Mo3Pt5 (Pbam)

This crystal was derived from V3Pt5 (P4/mmm) by replacing V by Mo, then relaxing it anew from a structure of space group Pbam.

Method
Our DFT code relaxed the cell in r2SCAN, with our DFT code's soft PAW datasets, plane waves to 500 eV, Gaussian smearing of 0.1 eV. A copy was also relaxed with the hybrid HSE06 (our DFT code) and PBEsol (our DFT code).

Computing times, on virtual CPUs of a shared AMD EPYC server
Method | k-points | One run
r2SCAN (our DFT code) | 6×3×8 | 2.5 min on 1 CPU
r2SCAN (VASP) | 6×3×8 | not given
PBEsol (our DFT code) | 6×3×8 | 82 s on 1 CPU
r2SCAN+D3(BJ) (our DFT code) | 6×3×8 | 35 s on 2 CPUs
HSE06 (our DFT code) | 6×3×8 | 58 s on 12 CPUs
One run is the wall time to compute the 16-atom cell from scratch, at fixed geometry with those k-points, plus any analysis of its bands, orbitals and charges, which differs between methods.

HSE06 tends to make a metal's bands too wide and its moments too large, so a GGA is often nearer to measurement. The density of states is a broadened average over interpolated bands, and can be 20% or more from the value at the Fermi level itself.

Properties
Property | Method and value
Formation energy (eV/atom) | r2SCAN gives −0.231, HSE06 gives −0.234, PBEsol gives −0.249
Volume per atom (Å³) | r2SCAN gives 15.23, HSE06 gives 15.03, PBEsol gives 14.97
Bulk modulus (GPa) | PBEsol gives 293
Density of states within 0.4 eV of E_F (states/eV per atom) | r2SCAN gives 0.98, HSE06 gives 0.77, PBEsol gives 1.01

It has no band gap in r2SCAN, and the states at the Fermi level are mainly Mo d and Pt d. It has none in HSE06 either.

Stability
At 0 K, PBEsol finds no imaginary vibration at the zone centre. In r2SCAN another structure, of space group P4/mmm, lies 102 meV/atom lower.

Structure
data_Mo3Pt5
_symmetry_space_group_name_H-M 'Pbam'
_symmetry_Int_Tables_number 55
_cell_length_a 5.598
_cell_length_b 11.27
_cell_length_c 3.862
_cell_angle_alpha 90
_cell_angle_beta 90
_cell_angle_gamma 90
loop_
_atom_site_label
_atom_site_fract_x
_atom_site_fract_y
_atom_site_fract_z
Mo1 0 0 0
Mo2 0.2327 0.1217 0.5
Pt1 0 0.5 0
Pt2 0.4834 0.2539 0
Pt3 0.2443 0.3783 0.5